Relaxed structures: Al2B2N3As

Hydrostatic pressure was applied to Al2B2N3As. The atoms and the lattice relaxed at each pressure.

Al2B2N3As (Pmm2), unstable to distortion according to a learned potential, relaxed in rVV10:
{"group": "Pmm2", "cell": {"a": 3.038, "b": 7.085, "c": 5.334}, "sites": [["Al", "1a", 0, 0, 0.0045], ["Al", "1c", 0.5, 0, 0.5056], ["As", "1d", 0.5, 0.5, 0.8255], ["B", "1b", 0, 0.5, 0.0469], ["B", "1d", 0.5, 0.5, 0.4475], ["N", "1a", 0, 0, 0.6733], ["N", "1b", 0, 0.5, 0.3226], ["N", "1c", 0.5, 0, 0.1739]]}

Al2B2N3As (Pmm2), at 2 GPa, relaxed in rVV10:
{"group": "Pmm2", "cell": {"a": 3.028, "b": 6.68, "c": 5.32}, "sites": [["Al", "1a", 0, 0, 0.0051], ["Al", "1c", 0.5, 0, 0.5063], ["As", "1d", 0.5, 0.5, 0.8247], ["B", "1b", 0, 0.5, 0.0464], ["B", "1d", 0.5, 0.5, 0.4464], ["N", "1a", 0, 0, 0.6739], ["N", "1b", 0, 0.5, 0.3224], ["N", "1c", 0.5, 0, 0.1748]]}

Al2B2N3As (Pmm2), at 4 GPa, relaxed in rVV10:
{"group": "Pmm2", "cell": {"a": 3.02, "b": 6.415, "c": 5.306}, "sites": [["Al", "1a", 0, 0, 0.007], ["Al", "1c", 0.5, 0, 0.5083], ["As", "1d", 0.5, 0.5, 0.8226], ["B", "1b", 0, 0.5, 0.0445], ["B", "1d", 0.5, 0.5, 0.4441], ["N", "1a", 0, 0, 0.6759], ["N", "1b", 0, 0.5, 0.3207], ["N", "1c", 0.5, 0, 0.1768]]}

Al2B2N3As (Pmm2), at 6 GPa, relaxed in rVV10:
{"group": "Pmm2", "cell": {"a": 3.013, "b": 6.215, "c": 5.293}, "sites": [["Al", "1a", 0, 0, 0.0097], ["Al", "1c", 0.5, 0, 0.5111], ["As", "1d", 0.5, 0.5, 0.8197], ["B", "1b", 0, 0.5, 0.0417], ["B", "1d", 0.5, 0.5, 0.4411], ["N", "1a", 0, 0, 0.6787], ["N", "1b", 0, 0.5, 0.3183], ["N", "1c", 0.5, 0, 0.1797]]}

Al2B2N3As (Pmm2), at 8 GPa, relaxed in rVV10:
{"group": "Pmm2", "cell": {"a": 3.006, "b": 6.054, "c": 5.282}, "sites": [["Al", "1a", 0, 0, 0.0122], ["Al", "1c", 0.5, 0, 0.5135], ["As", "1d", 0.5, 0.5, 0.8173], ["B", "1b", 0, 0.5, 0.0395], ["B", "1d", 0.5, 0.5, 0.4383], ["N", "1a", 0, 0, 0.6809], ["N", "1b", 0, 0.5, 0.3161], ["N", "1c", 0.5, 0, 0.1822]]}
